Relaxed structures: CdSnP2

In CdSnP2, one Cd atom in 8 was replaced by Ga or Ag. All runs used one cell of 32 atoms, in which the atoms and the lattice relaxed.

CdSnP2 (I-42d), relaxed in r2SCAN+SOC (our DFT code):
{"group": "I-42d", "cell": {"a": 5.935, "c": 11.582}, "sites": [["Cd", "4a", 0, 0, 0], ["P", "8d", 0.2423, 0.75, 0.625], ["Sn", "4b", 0, 0, 0.5]]}

CdSnP2 (I-42d), relaxed in LDA (CP2K):
{"group": "I-42d", "cell": {"a": 5.844, "c": 11.423}, "sites": [["Cd", "4a", 0, 0, 0], ["P", "8d", 0.2437, 0.75, 0.625], ["Sn", "4b", 0, 0, 0.5]]}

Ga substituting for Cd in CdSnP2 (I-42d), 1 in 8, relaxed in r2SCAN (our DFT code):
{"group": "I-4", "cell": {"a": 8.389, "c": 23.043}, "sites": [["Cd", "2a", 0, 0, 0], ["Cd", "2b", 0, 0, 0.5], ["Cd", "2c", 0, 0.5, 0.25], ["Cd", "8g", 0.2462, 0.2524, 0.8738], ["Ga", "2d", 0, 0.5, 0.75], ["P", "8g", 0.0016, 0.7441, 0.9394], ["P", "8g", 0.0038, 0.2631, 0.6915], ["P", "8g", 0.0044, 0.2455, 0.1872], ["P", "8g", 0.005, 0.7515, 0.4345], ["Sn", "4e", 0, 0, 0.2502], ["Sn", "4f", 0, 0.5, 0.0039], ["Sn", "8g", 0.2425, 0.748, 0.8744]]}

Ga substituting for Cd in CdSnP2 (I-42d), 1 in 8, relaxed in PBEsol (our DFT code):
{"group": "I-4", "cell": {"a": 8.328, "c": 22.98}, "sites": [["Cd", "2a", 0, 0, 0], ["Cd", "2b", 0, 0, 0.5], ["Cd", "2c", 0, 0.5, 0.25], ["Cd", "8g", 0.246, 0.2526, 0.8739], ["Ga", "2d", 0, 0.5, 0.75], ["P", "8g", 0.0001, 0.2541, 0.9393], ["P", "8g", 0.0022, 0.2627, 0.6912], ["P", "8g", 0.0024, 0.2478, 0.1871], ["P", "8g", 0.0028, 0.7534, 0.4346], ["Sn", "4e", 0, 0, 0.2498], ["Sn", "4f", 0, 0.5, 0.0039], ["Sn", "8g", 0.243, 0.7483, 0.8745]]}

Ga substituting for Cd in CdSnP2 (I-42d), 1 in 8, relaxed in r2SCAN+SOC (our DFT code):
{"group": "I-4", "cell": {"a": 8.387, "c": 23.036}, "sites": [["Cd", "2a", 0, 0, 0], ["Cd", "2b", 0, 0, 0.5], ["Cd", "2c", 0, 0.5, 0.25], ["Cd", "8g", 0.2462, 0.2524, 0.8738], ["Ga", "2d", 0, 0.5, 0.75], ["P", "8g", 0.0015, 0.7442, 0.9394], ["P", "8g", 0.0038, 0.2631, 0.6915], ["P", "8g", 0.0044, 0.2455, 0.1872], ["P", "8g", 0.005, 0.7515, 0.4345], ["Sn", "4e", 0, 0, 0.2502], ["Sn", "4f", 0, 0.5, 0.0038], ["Sn", "8g", 0.2425, 0.748, 0.8744]]}

Ga substituting for Cd in CdSnP2 (I-42d), 1 in 8, relaxed in HSE06 (our DFT code):
{"group": "I-4", "cell": {"a": 8.383, "c": 23.065}, "sites": [["Cd", "2a", 0, 0, 0], ["Cd", "2b", 0, 0, 0.5], ["Cd", "2c", 0, 0.5, 0.25], ["Cd", "8g", 0.2465, 0.2523, 0.8738], ["Ga", "2d", 0, 0.5, 0.75], ["P", "8g", 0.0022, 0.7438, 0.9393], ["P", "8g", 0.0047, 0.2618, 0.6914], ["P", "8g", 0.0051, 0.245, 0.1871], ["P", "8g", 0.0056, 0.7502, 0.4348], ["Sn", "4e", 0, 0, 0.2501], ["Sn", "4f", 0, 0.5, 0.0035], ["Sn", "8g", 0.2429, 0.7482, 0.8744]]}

Ga substituting for Cd in CdSnP2 (I-42d), 1 in 8, relaxed in LDA (CP2K):
{"group": "I-4", "cell": {"a": 8.264, "c": 22.716}, "sites": [["Cd", "2a", 0, 0, 0], ["Cd", "2b", 0, 0, 0.5], ["Cd", "2c", 0, 0.5, 0.25], ["Cd", "8g", 0.2462, 0.2526, 0.8739], ["Ga", "2d", 0, 0.5, 0.75], ["P", "8g", 0.0011, 0.7448, 0.9393], ["P", "8g", 0.0032, 0.2616, 0.6913], ["P", "8g", 0.0036, 0.2464, 0.1871], ["P", "8g", 0.004, 0.7522, 0.4346], ["Sn", "4e", 0, 0, 0.2499], ["Sn", "4f", 0, 0.5, 0.0038], ["Sn", "8g", 0.2431, 0.7481, 0.8744]]}

Ag substituting for Cd in CdSnP2 (I-42d), 1 in 8, relaxed in r2SCAN (our DFT code):
{"group": "I-4", "cell": {"a": 8.338, "c": 23.308}, "sites": [["Ag", "2d", 0, 0.5, 0.75], ["Cd", "2a", 0, 0, 0], ["Cd", "2b", 0, 0, 0.5], ["Cd", "2c", 0, 0.5, 0.25], ["Cd", "8g", 0.2484, 0.7497, 0.6258], ["P", "8g", 0.0025, 0.2534, 0.6894], ["P", "8g", 0.0033, 0.7463, 0.9374], ["P", "8g", 0.0034, 0.747, 0.4371], ["P", "8g", 0.0045, 0.2461, 0.1875], ["Sn", "4e", 0, 0, 0.2505], ["Sn", "4f", 0, 0.5, 0.0003], ["Sn", "8g", 0.2467, 0.2506, 0.6257]]}

Ag substituting for Cd in CdSnP2 (I-42d), 1 in 8, relaxed in PBEsol (our DFT code):
{"group": "I-4", "cell": {"a": 8.271, "c": 23.23}, "sites": [["Ag", "2d", 0, 0.5, 0.75], ["Cd", "2a", 0, 0, 0], ["Cd", "2b", 0, 0, 0.5], ["Cd", "2c", 0, 0.5, 0.25], ["Cd", "8g", 0.2482, 0.75, 0.6258], ["P", "8g", 0.0005, 0.2565, 0.6897], ["P", "8g", 0.0013, 0.7482, 0.9373], ["P", "8g", 0.0016, 0.7489, 0.4371], ["P", "8g", 0.0026, 0.2478, 0.1875], ["Sn", "4e", 0, 0, 0.2507], ["Sn", "4f", 0, 0.5, 0.0003], ["Sn", "8g", 0.2464, 0.2507, 0.6258]]}

Ag substituting for Cd in CdSnP2 (I-42d), 1 in 8, relaxed in r2SCAN+SOC (our DFT code):
{"group": "I-4", "cell": {"a": 8.336, "c": 23.294}, "sites": [["Ag", "2d", 0, 0.5, 0.75], ["Cd", "2a", 0, 0, 0], ["Cd", "2b", 0, 0, 0.5], ["Cd", "2c", 0, 0.5, 0.25], ["Cd", "8g", 0.2483, 0.7497, 0.6258], ["P", "8g", 0.0025, 0.2535, 0.6894], ["P", "8g", 0.0033, 0.7463, 0.9374], ["P", "8g", 0.0033, 0.747, 0.4371], ["P", "8g", 0.0044, 0.2461, 0.1875], ["Sn", "4e", 0, 0, 0.2505], ["Sn", "4f", 0, 0.5, 0.0003], ["Sn", "8g", 0.2467, 0.2506, 0.6257]]}

Ag substituting for Cd in CdSnP2 (I-42d), 1 in 8, relaxed in HSE06 (our DFT code):
{"group": "I-4", "cell": {"a": 8.352, "c": 23.216}, "sites": [["Ag", "2d", 0, 0.5, 0.75], ["Cd", "2a", 0, 0, 0], ["Cd", "2b", 0, 0, 0.5], ["Cd", "2c", 0, 0.5, 0.25], ["Cd", "8g", 0.2481, 0.7494, 0.6258], ["P", "8g", 0.0034, 0.2519, 0.6894], ["P", "8g", 0.0041, 0.7463, 0.4371], ["P", "8g", 0.0044, 0.7456, 0.9374], ["P", "8g", 0.0047, 0.2453, 0.1875], ["Sn", "4e", 0, 0, 0.2506], ["Sn", "4f", 0, 0.5, 0.0003], ["Sn", "8g", 0.2469, 0.2504, 0.6259]]}

Ag substituting for Cd in CdSnP2 (I-42d), 1 in 8, relaxed in LDA (CP2K):
{"group": "I-4", "cell": {"a": 8.205, "c": 22.984}, "sites": [["Ag", "2d", 0, 0.5, 0.75], ["Cd", "2a", 0, 0, 0], ["Cd", "2b", 0, 0, 0.5], ["Cd", "2c", 0, 0.5, 0.25], ["Cd", "8g", 0.2482, 0.7501, 0.6258], ["P", "8g", 0.0016, 0.2555, 0.6898], ["P", "8g", 0.0023, 0.747, 0.9373], ["P", "8g", 0.0028, 0.7479, 0.4371], ["P", "8g", 0.0037, 0.2468, 0.1875], ["Sn", "4e", 0, 0, 0.2506], ["Sn", "4f", 0, 0.5, 0.0003], ["Sn", "8g", 0.2464, 0.2508, 0.6258]]}
